Relaxed structures: Zr4AuAg

In Zr4AuAg, every Au atom was replaced by Cu, Cd or Pt. Each began in the structure of Zr4AuAg, and the atoms and the lattice relaxed within its symmetry.

Zr4AuAg (P4/mmm), relaxed in rMS-RPBEl (VASP):
{"group": "P4/mmm", "cell": {"a": 3.291, "c": 11.744}, "sites": [["Ag", "1a", 0, 0, 0], ["Au", "1d", 0.5, 0.5, 0.5], ["Zr", "2g", 0, 0, 0.3421], ["Zr", "2h", 0.5, 0.5, 0.1636]]}

Zr4AuAg (P4/mmm), relaxed in HSE06 (our DFT code):
{"group": "P4/mmm", "cell": {"a": 3.272, "c": 11.917}, "sites": [["Ag", "1a", 0, 0, 0], ["Au", "1d", 0.5, 0.5, 0.5], ["Zr", "2g", 0, 0, 0.3405], ["Zr", "2h", 0.5, 0.5, 0.1655]]}

Zr4CuAg (P4/mmm), relaxed in r2SCAN (our DFT code):
{"group": "P4/mmm", "cell": {"a": 3.243, "c": 11.584}, "sites": [["Ag", "1a", 0, 0, 0], ["Cu", "1d", 0.5, 0.5, 0.5], ["Zr", "2g", 0, 0, 0.3535], ["Zr", "2h", 0.5, 0.5, 0.1701]]}

Zr4CuAg (P4/mmm), relaxed in PBEsol (our DFT code):
{"group": "P4/mmm", "cell": {"a": 3.202, "c": 11.484}, "sites": [["Ag", "1a", 0, 0, 0], ["Cu", "1d", 0.5, 0.5, 0.5], ["Zr", "2g", 0, 0, 0.3537], ["Zr", "2h", 0.5, 0.5, 0.1698]]}

Zr4CuAg (P4/mmm), relaxed in rMS-RPBEl (VASP):
{"group": "P4/mmm", "cell": {"a": 3.247, "c": 11.554}, "sites": [["Ag", "1a", 0, 0, 0], ["Cu", "1d", 0.5, 0.5, 0.5], ["Zr", "2g", 0, 0, 0.3532], ["Zr", "2h", 0.5, 0.5, 0.1694]]}

Zr4CuAg (P4/mmm), relaxed in HSE06 (our DFT code):
{"group": "P4/mmm", "cell": {"a": 3.243, "c": 11.675}, "sites": [["Ag", "1a", 0, 0, 0], ["Cu", "1d", 0.5, 0.5, 0.5], ["Zr", "2g", 0, 0, 0.3508], ["Zr", "2h", 0.5, 0.5, 0.1709]]}

Zr4CdAg (P4/mmm), relaxed in PBEsol (our DFT code):
{"group": "P4/mmm", "cell": {"a": 3.092, "c": 13.113}, "sites": [["Ag", "1a", 0, 0, 0], ["Cd", "1d", 0.5, 0.5, 0.5], ["Zr", "2g", 0, 0, 0.3272], ["Zr", "2h", 0.5, 0.5, 0.1569]]}

Zr4CdAg (P4/mmm), relaxed in rMS-RPBEl (VASP):
{"group": "P4/mmm", "cell": {"a": 3.231, "c": 12.587}, "sites": [["Ag", "1a", 0, 0, 0], ["Cd", "1d", 0.5, 0.5, 0.5], ["Zr", "2g", 0, 0, 0.3279], ["Zr", "2h", 0.5, 0.5, 0.1565]]}

Zr4CdAg (P4/mmm), relaxed in HSE06 (our DFT code):
{"group": "P4/mmm", "cell": {"a": 3.27, "c": 12.354}, "sites": [["Ag", "1a", 0, 0, 0], ["Cd", "1d", 0.5, 0.5, 0.5], ["Zr", "2g", 0, 0, 0.3294], ["Zr", "2h", 0.5, 0.5, 0.1598]]}

Zr4PtAg (P4/mmm), relaxed in rMS-RPBEl (VASP):
{"group": "P4/mmm", "cell": {"a": 3.332, "c": 11.175}, "sites": [["Ag", "1a", 0, 0, 0], ["Pt", "1d", 0.5, 0.5, 0.5], ["Zr", "2g", 0, 0, 0.3518], ["Zr", "2h", 0.5, 0.5, 0.1687]]}

Zr4CuAg (P4/mmm), held on the lattice of Zr4AuAg, relaxed in r2SCAN (our DFT code):
{"group": "P4/mmm", "cell": {"a": 3.282, "c": 11.821}, "sites": [["Ag", "1a", 0, 0, 0], ["Cu", "1d", 0.5, 0.5, 0.5], ["Zr", "2g", 0, 0, 0.3533], ["Zr", "2h", 0.5, 0.5, 0.171]]}

Zr4CuAg (P4/mmm), held on the lattice of Zr4AuAg, relaxed in PBEsol (our DFT code):
{"group": "P4/mmm", "cell": {"a": 3.247, "c": 11.687}, "sites": [["Ag", "1a", 0, 0, 0], ["Cu", "1d", 0.5, 0.5, 0.5], ["Zr", "2g", 0, 0, 0.3535], ["Zr", "2h", 0.5, 0.5, 0.1706]]}

Zr4CuAg (P4/mmm), held on the lattice of Zr4AuAg, relaxed in rMS-RPBEl (VASP):
{"group": "P4/mmm", "cell": {"a": 3.291, "c": 11.744}, "sites": [["Ag", "1a", 0, 0, 0], ["Cu", "1d", 0.5, 0.5, 0.5], ["Zr", "2g", 0, 0, 0.353], ["Zr", "2h", 0.5, 0.5, 0.1702]]}

Zr4CuAg (P4/mmm), held on the lattice of Zr4AuAg, relaxed in HSE06 (our DFT code):
{"group": "P4/mmm", "cell": {"a": 3.272, "c": 11.915}, "sites": [["Ag", "1a", 0, 0, 0], ["Cu", "1d", 0.5, 0.5, 0.5], ["Zr", "2g", 0, 0, 0.3502], ["Zr", "2h", 0.5, 0.5, 0.1721]]}
